Relaxed structures: CoAg3Cu2

Films of CoAg3Cu2 with (11-20) faces were cut to different thicknesses. Each has the bulk's composition, and bare surfaces. Indices refer to the conventional cell of the ordered crystal (P3m1). The in-plane lattice was held at the bulk's, and all atoms relaxed.

CoAg3Cu2 (P3m1), spin-polarized, relaxed in PBEsol:
{"group": "P3m1", "cell": {"a": 2.717, "c": 13.149}, "sites": [["Ag", "1b", "1/3", "2/3", 0.1733], ["Ag", "1b", "1/3", "2/3", 0.6534], ["Ag", "1c", "2/3", "1/3", 0.8398], ["Co", "1a", 0, 0, 0.4862], ["Cu", "1a", 0, 0, 0.0064], ["Cu", "1c", "2/3", "1/3", 0.341]]}

The (11-20) surface of CoAg3Cu2 (P3m1), 4.1 Å film, spin-polarized, relaxed in r2SCAN:
18
Lattice="13.3871 0 0 0 4.7418 0 0 0 15.7167" pbc="T T F"
Ag 11.116 0.719 6.432
Ag 4.654 0.932 6.411
Ag 2.057 3.918 6.414
Cu 13.337 2.272 6.683
Cu 8.848 3.911 6.692
Co 6.842 2.478 6.817
Co 6.831 0.1 7.858
Ag 2.212 1.524 7.858
Cu 8.923 1.489 7.858
Ag 11.112 3.096 7.858
Ag 4.469 3.327 7.858
Cu 13.311 4.681 7.858
Co 6.842 2.478 8.9
Cu 13.337 2.272 9.033
Cu 8.848 3.911 9.024
Ag 11.116 0.719 9.285
Ag 4.654 0.932 9.306
Ag 2.057 3.918 9.302

The (11-20) surface of CoAg3Cu2 (P3m1), 4.1 Å film, spin-polarized, relaxed in PBEsol:
18
Lattice="13.1489 0 0 0 4.7056 0 0 0 15.7167" pbc="T T F"
Ag 10.914 0.724 6.44
Ag 4.578 0.891 6.429
Ag 2.054 3.9 6.424
Cu 13.098 2.279 6.682
Cu 8.662 3.898 6.684
Co 6.72 2.442 6.819
Co 6.698 0.073 7.858
Ag 2.179 1.521 7.858
Cu 8.757 1.476 7.858
Ag 10.892 3.085 7.858
Ag 4.403 3.272 7.858
Cu 13.081 4.657 7.858
Co 6.72 2.442 8.897
Cu 13.098 2.279 9.035
Cu 8.662 3.898 9.033
Ag 10.914 0.724 9.277
Ag 4.578 0.891 9.288
Ag 2.054 3.9 9.293

The (11-20) surface of CoAg3Cu2 (P3m1), 5.4 Å film, spin-polarized, relaxed in r2SCAN:
24
Lattice="13.3871 0 0 0 4.7418 0 0 0 17.0751" pbc="T T F"
Ag 11.104 0.739 6.417
Ag 4.674 0.892 6.38
Ag 2.065 3.873 6.376
Cu 13.327 2.276 6.822
Cu 8.824 3.958 6.842
Co 6.847 2.458 6.945
Ag 4.499 3.286 7.732
Ag 2.198 1.483 7.751
Cu 8.918 1.547 7.79
Ag 11.108 3.117 7.779
Cu 13.33 4.666 7.789
Co 6.816 0.154 7.892
Co 6.816 2.525 9.183
Ag 11.108 0.746 9.296
Ag 4.499 0.915 9.343
Cu 13.33 2.295 9.286
Ag 2.198 3.854 9.325
Cu 8.918 3.918 9.285
Co 6.847 0.087 10.13
Cu 8.824 1.587 10.233
Cu 13.327 4.646 10.253
Ag 2.065 1.502 10.7
Ag 11.104 3.11 10.658
Ag 4.674 3.263 10.695

The (11-20) surface of CoAg3Cu2 (P3m1), 5.4 Å film, spin-polarized, relaxed in PBEsol:
24
Lattice="13.1489 0 0 0 4.7056 0 0 0 17.0751" pbc="T T F"
Ag 10.936 0.665 6.429
Ag 4.543 1.01 6.411
Ag 2.035 3.91 6.38
Cu 13.095 2.264 6.763
Cu 8.691 3.831 6.84
Co 6.712 2.44 7.157
Co 6.68 0.107 7.749
Cu 8.772 1.428 7.797
Ag 2.143 1.541 7.766
Ag 10.926 3.026 7.795
Ag 4.405 3.382 7.759
Cu 13.102 4.63 7.814
Ag 10.926 0.673 9.28
Ag 4.405 1.029 9.316
Cu 13.102 2.277 9.261
Co 6.68 2.46 9.326
Cu 8.772 3.781 9.278
Ag 2.143 3.893 9.309
Co 6.712 0.087 9.918
Cu 8.691 1.478 10.235
Cu 13.095 4.617 10.312
Ag 10.936 3.018 10.646
Ag 2.035 1.557 10.695
Ag 4.543 3.363 10.664

The (11-20) surface of CoAg3Cu2 (P3m1), 6.8 Å film, spin-polarized, relaxed in r2SCAN:
30
Lattice="13.3871 0 0 0 4.7418 0 0 0 18.4334" pbc="T T F"
Ag 4.723 0.885 6.328
Ag 2.018 3.893 6.325
Ag 11.074 0.74 6.392
Cu 13.312 2.263 6.795
Cu 8.802 3.968 6.823
Co 6.873 2.421 6.965
Ag 2.213 1.501 7.707
Ag 4.499 3.291 7.698
Ag 11.091 3.117 7.753
Cu 8.913 1.541 7.934
Cu 13.322 4.663 7.855
Co 6.82 0.106 7.985
Ag 11.165 0.739 9.217
Ag 4.562 0.926 9.217
Cu 13.354 2.285 9.217
Co 6.854 2.549 9.217
Ag 2.119 3.889 9.217
Cu 8.896 3.961 9.217
Co 6.82 0.106 10.448
Cu 8.913 1.541 10.5
Cu 13.322 4.663 10.578
Ag 2.213 1.501 10.726
Ag 11.091 3.117 10.68
Ag 4.499 3.291 10.735
Co 6.873 2.421 11.469
Cu 13.312 2.263 11.638
Cu 8.802 3.968 11.611
Ag 11.074 0.74 12.042
Ag 4.723 0.885 12.105
Ag 2.018 3.893 12.108

The (11-20) surface of CoAg3Cu2 (P3m1), 6.8 Å film, spin-polarized, relaxed in PBEsol:
30
Lattice="13.1489 0 0 0 4.7056 0 0 0 18.4334" pbc="T T F"
Ag 2.013 3.896 6.346
Ag 10.896 0.717 6.406
Ag 4.656 0.904 6.378
Cu 13.083 2.268 6.778
Cu 8.641 3.931 6.813
Co 6.742 2.432 7.022
Ag 2.179 1.519 7.723
Ag 4.411 3.293 7.733
Ag 10.888 3.075 7.771
Cu 13.084 4.644 7.848
Cu 8.752 1.491 7.927
Co 6.7 0.078 8.017
Ag 10.95 0.711 9.217
Ag 4.476 0.939 9.217
Cu 13.114 2.267 9.217
Co 6.698 2.434 9.217
Cu 8.706 3.849 9.217
Ag 2.072 3.888 9.217
Co 6.7 0.078 10.416
Cu 8.752 1.491 10.507
Cu 13.084 4.644 10.585
Ag 2.179 1.519 10.711
Ag 10.888 3.075 10.662
Ag 4.411 3.293 10.7
Co 6.742 2.432 11.411
Cu 8.641 3.931 11.621
Cu 13.083 2.268 11.656
Ag 10.896 0.717 12.027
Ag 4.656 0.904 12.055
Ag 2.013 3.896 12.087

The (11-20) surface of CoAg3Cu2 (P3m1), 8.2 Å film, spin-polarized, relaxed in r2SCAN:
36
Lattice="13.3871 0 0 0 4.7418 0 0 0 19.7918" pbc="T T F"
Ag 4.794 0.917 6.307
Ag 1.959 3.879 6.275
Ag 11.07 0.727 6.372
Cu 13.307 2.236 6.837
Cu 8.791 3.985 6.887
Co 6.858 2.454 7.082
Ag 2.234 1.484 7.636
Ag 4.465 3.328 7.634
Ag 11.083 3.105 7.728
Cu 13.318 4.652 7.847
Cu 8.909 1.542 7.958
Co 6.821 0.088 8.071
Ag 11.155 0.722 9.195
Ag 4.559 0.971 9.192
Ag 2.129 3.882 9.17
Cu 13.35 2.271 9.293
Co 6.859 2.505 9.337
Cu 8.903 3.931 9.317
Co 6.859 0.134 10.455
Cu 8.903 1.56 10.475
Cu 13.35 4.642 10.498
Ag 2.129 1.511 10.622
Ag 11.155 3.093 10.597
Ag 4.559 3.342 10.6
Co 6.821 2.459 11.72
Cu 8.909 3.913 11.833
Cu 13.318 2.281 11.945
Ag 11.083 0.734 12.063
Ag 4.465 0.957 12.158
Ag 2.234 3.855 12.155
Co 6.858 0.083 12.71
Cu 8.791 1.614 12.904
Cu 13.307 4.606 12.955
Ag 11.07 3.098 13.42
Ag 1.959 1.508 13.517
Ag 4.794 3.287 13.485

The (11-20) surface of CoAg3Cu2 (P3m1), 8.2 Å film, spin-polarized, relaxed in PBEsol:
36
Lattice="13.1489 0 0 0 4.7056 0 0 0 19.7918" pbc="T T F"
Ag 1.968 3.89 6.303
Ag 10.891 0.703 6.396
Ag 4.69 0.939 6.369
Cu 13.078 2.244 6.794
Cu 8.636 3.928 6.879
Co 6.731 2.444 7.18
Ag 2.189 1.511 7.668
Ag 4.384 3.331 7.684
Ag 10.887 3.061 7.751
Cu 13.082 4.631 7.836
Co 6.694 0.075 8.044
Cu 8.755 1.484 7.963
Ag 10.951 0.694 9.203
Ag 4.479 0.976 9.198
Ag 2.086 3.888 9.18
Cu 13.11 2.265 9.264
Cu 8.727 3.851 9.297
Co 6.725 2.435 9.383
Co 6.725 0.082 10.409
Cu 8.727 1.498 10.494
Cu 13.11 4.617 10.527
Ag 2.086 1.536 10.612
Ag 10.951 3.046 10.589
Ag 4.479 3.329 10.594
Co 6.694 2.427 11.748
Cu 8.755 3.837 11.828
Ag 10.887 0.709 12.041
Cu 13.082 2.278 11.956
Ag 4.384 0.978 12.108
Ag 2.189 3.864 12.124
Co 6.731 0.091 12.611
Cu 8.636 1.575 12.913
Cu 13.078 4.597 12.998
Ag 10.891 3.056 13.395
Ag 4.69 3.292 13.422
Ag 1.968 1.538 13.488
